Crystal record: TaAs2 (I4/mmm)

TaAs2 was built from WAs2 (I4/mmm; itself made from WSi2 by substitution) by replacing W by Ta.

Structure relaxed by PBE+D3(BJ) in the program VASP.

Computing times, on virtual CPUs of a shared server
Method | k-points | One run
PBE+D3(BJ) (VASP) | 12×12×12 | 57 s on 1 CPU
SCAN (VASP) | 12×12×12 | 4.6 min on 1 CPU
One run is the wall time to compute the 3-atom cell from scratch, at fixed geometry with those k-points, plus any analysis of its bands, orbitals and charges, which differs between methods.

The cell's proportions changed by 42% as it relaxed. The density of states is a broadened average over interpolated bands, and can be 20% or more from the value at the Fermi level itself. The Fermi velocity is from interpolated bands, which at times puts it 10 to 20% too low.

The crystal is tetragonal, I4/mmm (No. 139), with a = 3.394 Å, c = 8.493 Å. Its sites are As 4e (0, 0, 0.338); Ta 2a (0, 0, 0).

At 0 K, PBE+D3(BJ) finds no imaginary vibration at the zone centre.

Property | PBE+D3(BJ)
Formation energy (eV/atom) | −0.333
Volume per atom (Å³) | 16.30
Density of states at E_F (states/eV per atom) | 0.44
Highest phonon at Γ (cm⁻¹) | 227
Mean Fermi velocity (10⁵ m/s) | 9.0

It has no band gap in PBE+D3(BJ), and the states at the Fermi level are mainly Ta d and As p. Local-orbital rev-vdW-DF2 in the program CP2K disagrees on the formation energy, giving −0.205 eV/atom.

A sample of this composition has been made, with a cell that fits C2/m (Yuan et al., 2016).